Relaxed structures: MgPt2Ni

Shear strain was applied to MgPt2Ni between [010] and [100]. The strain is the decrease of the right angle between them, in hundredths of a radian. Indices refer to the conventional cell of the ordered crystal (Cmmm). On the tetragonal axes of the simpler crystal in which Mg and Ni aren't told apart, [010] is of the type <001> and [100] is of the type <100>. Only the atoms relaxed in the strained cells.

MgPt2Ni (Cmmm), spin-polarized, relaxed in PBEsol (our DFT code):
{"group": "Cmmm", "cell": {"a": 5.548, "b": 7.16, "c": 2.788}, "sites": [["Mg", "2a", 0, 0, 0], ["Ni", "2b", 0, 0.5, 0], ["Pt", "4f", 0.25, 0.25, 0.5]]}

MgPt2Ni (Cmmm), spin-polarized, relaxed in AM05 (VASP):
{"group": "Cmmm", "cell": {"a": 5.537, "b": 7.161, "c": 2.782}, "sites": [["Mg", "2a", 0, 0, 0], ["Ni", "2b", 0, 0.5, 0], ["Pt", "4f", 0.25, 0.25, 0.5]]}

MgPt2Ni (Cmmm), spin-polarized, relaxed in r2SCAN+rVV10 (VASP):
{"group": "Cmmm", "cell": {"a": 5.576, "b": 7.131, "c": 2.816}, "sites": [["Mg", "2a", 0, 0, 0], ["Ni", "2b", 0, 0.5, 0], ["Pt", "4f", 0.25, 0.25, 0.5]]}

MgPt2Ni (Cmmm), spin-polarized, relaxed in mBEEF (VASP):
{"group": "Cmmm", "cell": {"a": 5.492, "b": 7.188, "c": 2.785}, "sites": [["Mg", "2a", 0, 0, 0], ["Ni", "2b", 0, 0.5, 0], ["Pt", "4f", 0.25, 0.25, 0.5]]}

MgPt2Ni (Cmmm), spin-polarized, relaxed in HSE06 (our DFT code):
{"group": "Cmmm", "cell": {"a": 5.68, "b": 7.083, "c": 2.867}, "sites": [["Mg", "2a", 0, 0, 0], ["Ni", "2b", 0, 0.5, 0], ["Pt", "4f", 0.25, 0.25, 0.5]]}

MgPt2Ni (Cmmm), +2.25% shear strain between [010] and [100], spin-polarized, relaxed in r2SCAN (our DFT code):
{"group": "P2/m", "cell": {"a": 4.492, "b": 2.821, "c": 4.591, "beta": 104.05}, "sites": [["Mg", "1a", 0, 0, 0], ["Ni", "1g", 0.5, 0, 0.5], ["Pt", "1e", 0.5, 0.5, 0], ["Pt", "1f", 0, 0.5, 0.5]]}

MgPt2Ni (Cmmm), +2.25% shear strain between [010] and [100], spin-polarized, relaxed in PBEsol (our DFT code):
{"group": "P2/m", "cell": {"a": 4.48, "b": 2.788, "c": 4.578, "beta": 104.45}, "sites": [["Mg", "1a", 0, 0, 0], ["Ni", "1g", 0.5, 0, 0.5], ["Pt", "1e", 0.5, 0.5, 0], ["Pt", "1f", 0, 0.5, 0.5]]}

MgPt2Ni (Cmmm), +2.25% shear strain between [010] and [100], spin-polarized, relaxed in AM05 (VASP):
{"group": "P2/m", "cell": {"a": 4.477, "b": 2.782, "c": 4.575, "beta": 104.58}, "sites": [["Mg", "1a", 0, 0, 0], ["Ni", "1g", 0.5, 0, 0.5], ["Pt", "1e", 0.5, 0.5, 0], ["Pt", "1f", 0, 0.5, 0.5]]}

MgPt2Ni (Cmmm), +2.25% shear strain between [010] and [100], spin-polarized, relaxed in r2SCAN+rVV10 (VASP):
{"group": "P2/m", "cell": {"a": 4.477, "b": 2.816, "c": 4.576, "beta": 103.95}, "sites": [["Mg", "1a", 0, 0, 0], ["Ni", "1g", 0.5, 0, 0.5], ["Pt", "1e", 0.5, 0.5, 0], ["Pt", "1f", 0, 0.5, 0.5]]}

MgPt2Ni (Cmmm), +2.25% shear strain between [010] and [100], spin-polarized, relaxed in mBEEF (VASP):
{"group": "P2/m", "cell": {"a": 4.474, "b": 2.785, "c": 4.572, "beta": 105.23}, "sites": [["Mg", "1a", 0, 0, 0], ["Ni", "1g", 0.5, 0, 0.5], ["Pt", "1e", 0.5, 0.5, 0], ["Pt", "1f", 0, 0.5, 0.5]]}

MgPt2Ni (Cmmm), +2.25% shear strain between [010] and [100], spin-polarized, relaxed in HSE06 (our DFT code):
{"group": "P2/m", "cell": {"a": 4.49, "b": 2.867, "c": 4.589, "beta": 102.54}, "sites": [["Mg", "1a", 0, 0, 0], ["Ni", "1g", 0.5, 0, 0.5], ["Pt", "1e", 0.5, 0.5, 0], ["Pt", "1f", 0, 0.5, 0.5]]}

MgPt2Ni (Cmmm), +4.5% shear strain between [010] and [100], spin-polarized, relaxed in r2SCAN (our DFT code):
{"group": "P2/m", "cell": {"a": 4.442, "b": 2.821, "c": 4.64, "beta": 104.06}, "sites": [["Mg", "1a", 0, 0, 0], ["Ni", "1g", 0.5, 0, 0.5], ["Pt", "1e", 0.5, 0.5, 0], ["Pt", "1f", 0, 0.5, 0.5]]}

MgPt2Ni (Cmmm), +4.5% shear strain between [010] and [100], spin-polarized, relaxed in PBEsol (our DFT code):
{"group": "P2/m", "cell": {"a": 4.43, "b": 2.788, "c": 4.628, "beta": 104.46}, "sites": [["Mg", "1a", 0, 0, 0], ["Ni", "1g", 0.5, 0, 0.5], ["Pt", "1e", 0.5, 0.5, 0], ["Pt", "1f", 0, 0.5, 0.5]]}

MgPt2Ni (Cmmm), +4.5% shear strain between [010] and [100], spin-polarized, relaxed in AM05 (VASP):
{"group": "P2/m", "cell": {"a": 4.428, "b": 2.782, "c": 4.625, "beta": 104.6}, "sites": [["Mg", "1a", 0, 0, 0], ["Ni", "1g", 0.5, 0, 0.5], ["Pt", "1e", 0.5, 0.5, 0], ["Pt", "1f", 0, 0.5, 0.5]]}

MgPt2Ni (Cmmm), +4.5% shear strain between [010] and [100], spin-polarized, relaxed in r2SCAN+rVV10 (VASP):
{"group": "P2/m", "cell": {"a": 4.427, "b": 2.816, "c": 4.625, "beta": 103.96}, "sites": [["Mg", "1a", 0, 0, 0], ["Ni", "1g", 0.5, 0, 0.5], ["Pt", "1e", 0.5, 0.5, 0], ["Pt", "1f", 0, 0.5, 0.5]]}

MgPt2Ni (Cmmm), +4.5% shear strain between [010] and [100], spin-polarized, relaxed in mBEEF (VASP):
{"group": "P2/m", "cell": {"a": 4.425, "b": 2.785, "c": 4.621, "beta": 105.24}, "sites": [["Mg", "1a", 0, 0, 0], ["Ni", "1g", 0.5, 0, 0.5], ["Pt", "1e", 0.5, 0.5, 0], ["Pt", "1f", 0, 0.5, 0.5]]}

MgPt2Ni (Cmmm), +4.5% shear strain between [010] and [100], spin-polarized, relaxed in HSE06 (our DFT code) (doubtful):
{"group": "P2/m", "cell": {"a": 4.44, "b": 2.867, "c": 4.639, "beta": 102.55}, "sites": [["Mg", "1a", 0, 0, 0], ["Ni", "1g", 0.5, 0, 0.5], ["Pt", "1e", 0.5, 0.5, 0], ["Pt", "1f", 0, 0.5, 0.5]]}

MgPt2Ni (Cmmm), +6.75% shear strain between [010] and [100], spin-polarized, relaxed in r2SCAN (our DFT code):
{"group": "P2/m", "cell": {"a": 4.393, "b": 2.821, "c": 4.69, "beta": 104.08}, "sites": [["Mg", "1a", 0, 0, 0], ["Ni", "1g", 0.5, 0, 0.5], ["Pt", "1e", 0.5, 0.5, 0], ["Pt", "1f", 0, 0.5, 0.5]]}

MgPt2Ni (Cmmm), +6.75% shear strain between [010] and [100], spin-polarized, relaxed in PBEsol (our DFT code):
{"group": "P2/m", "cell": {"a": 4.381, "b": 2.788, "c": 4.677, "beta": 104.48}, "sites": [["Mg", "1a", 0, 0, 0], ["Ni", "1g", 0.5, 0, 0.5], ["Pt", "1e", 0.5, 0.5, 0], ["Pt", "1f", 0, 0.5, 0.5]]}

MgPt2Ni (Cmmm), +6.75% shear strain between [010] and [100], spin-polarized, relaxed in AM05 (VASP):
{"group": "P2/m", "cell": {"a": 4.378, "b": 2.782, "c": 4.674, "beta": 104.61}, "sites": [["Mg", "1a", 0, 0, 0], ["Ni", "1g", 0.5, 0, 0.5], ["Pt", "1e", 0.5, 0.5, 0], ["Pt", "1f", 0, 0.5, 0.5]]}

MgPt2Ni (Cmmm), +6.75% shear strain between [010] and [100], spin-polarized, relaxed in r2SCAN+rVV10 (VASP):
{"group": "P2/m", "cell": {"a": 4.378, "b": 2.816, "c": 4.675, "beta": 103.98}, "sites": [["Mg", "1a", 0, 0, 0], ["Ni", "1g", 0.5, 0, 0.5], ["Pt", "1e", 0.5, 0.5, 0], ["Pt", "1f", 0, 0.5, 0.5]]}

MgPt2Ni (Cmmm), +6.75% shear strain between [010] and [100], spin-polarized, relaxed in mBEEF (VASP):
{"group": "P2/m", "cell": {"a": 4.376, "b": 2.785, "c": 4.671, "beta": 105.26}, "sites": [["Mg", "1a", 0, 0, 0], ["Ni", "1g", 0.5, 0, 0.5], ["Pt", "1e", 0.5, 0.5, 0], ["Pt", "1f", 0, 0.5, 0.5]]}

MgPt2Ni (Cmmm), +6.75% shear strain between [010] and [100], spin-polarized, relaxed in HSE06 (our DFT code):
{"group": "P2/m", "cell": {"a": 4.39, "b": 2.867, "c": 4.689, "beta": 102.57}, "sites": [["Mg", "1a", 0, 0, 0], ["Ni", "1g", 0.5, 0, 0.5], ["Pt", "1e", 0.5, 0.5, 0], ["Pt", "1f", 0, 0.5, 0.5]]}
